Relaxed structures: TaP

Films of TaP with (11-20) faces were cut to different thicknesses. Each has the bulk's composition, and bare surfaces. The in-plane lattice was held at the bulk's, and all atoms relaxed.

The (11-20) surface of TaP (P-6m2), 8.2 Å film, relaxed in PBEsol (VASP):
10
Lattice="3.3165 0 0 0 5.6896 0 0 0 19.5699" pbc="T T F"
P 1.658 0.958 6.444
Ta 0 2.735 6.731
Ta 0 0.047 8.126
P 1.658 3.842 8.157
P 1.658 0.951 9.785
Ta 0 2.852 9.785
Ta 0 0.047 11.444
P 1.658 3.842 11.412
Ta 0 2.735 12.839
P 1.658 0.958 13.126

The (11-20) surface of TaP (P-6m2), 9.9 Å film, relaxed in PBEsol (VASP):
12
Lattice="3.3165 0 0 0 5.6896 0 0 0 21.2124" pbc="T T F"
P 1.658 0.956 6.447
Ta 0 2.733 6.723
Ta 0 0.045 8.122
P 1.658 3.841 8.158
P 1.658 0.954 9.79
Ta 0 2.85 9.791
Ta 0 0.005 11.421
P 1.658 3.799 11.423
P 1.658 0.996 13.054
Ta 0 2.89 13.09
Ta 0 5.578 14.489
P 1.658 3.801 14.765

The (11-20) surface of TaP (P-6m2), 11.5 Å film, relaxed in PBEsol (VASP):
14
Lattice="3.3165 0 0 0 5.6896 0 0 0 22.8549" pbc="T T F"
P 1.658 0.961 6.446
Ta 0 2.741 6.72
Ta 0 0.043 8.116
P 1.658 3.839 8.158
P 1.658 0.95 9.794
Ta 0 2.846 9.781
P 1.658 3.794 11.427
Ta 0 5.688 11.427
P 1.658 0.95 13.061
Ta 0 2.846 13.074
Ta 0 0.043 14.738
P 1.658 3.839 14.696
Ta 0 2.741 16.135
P 1.658 0.961 16.409
